Relaxed structures: K2TaNbO6

The crystal structure of K2TaNbO6 was changed from Amm2 to P4/mmm or Fm-3m. The composition was held, and the atoms and the lattice relaxed within each structure's symmetry.

K2TaNbO6 (Amm2), relaxed in LAK (VASP):
{"group": "Amm2", "cell": {"a": 3.996, "b": 7.996, "c": 8.25}, "sites": [["K", "4e", 0.5, 0.2488, 0.2492], ["Nb", "2a", 0, 0, 0.9907], ["O", "2a", 0, 0, 0.2665], ["O", "2a", 0, 0, 0.7661], ["O", "2b", 0.5, 0, 0.0119], ["O", "2b", 0.5, 0, 0.5138], ["O", "4d", 0, 0.2498, 0.5128], ["Ta", "2a", 0, 0, 0.4922]]}

K2TaNbO6 (P4/mmm), relaxed in LAK (VASP):
{"group": "P4/mmm", "cell": {"a": 4.017, "c": 8.035}, "sites": [["K", "2h", 0.5, 0.5, 0.2509], ["Nb", "1b", 0, 0, 0.5], ["O", "2e", 0, 0.5, 0.5], ["O", "2f", 0, 0.5, 0], ["O", "2g", 0, 0, 0.2499], ["Ta", "1a", 0, 0, 0]]}

K2TaNbO6 (Fm-3m), relaxed in LAK (VASP):
{"group": "Fm-3m", "cell": {"a": 8.035}, "sites": [["K", "8c", 0.25, 0.25, 0.25], ["Nb", "4a", 0, 0, 0], ["O", "24e", 0, 0, 0.2502], ["Ta", "4b", 0, 0, 0.5]]}
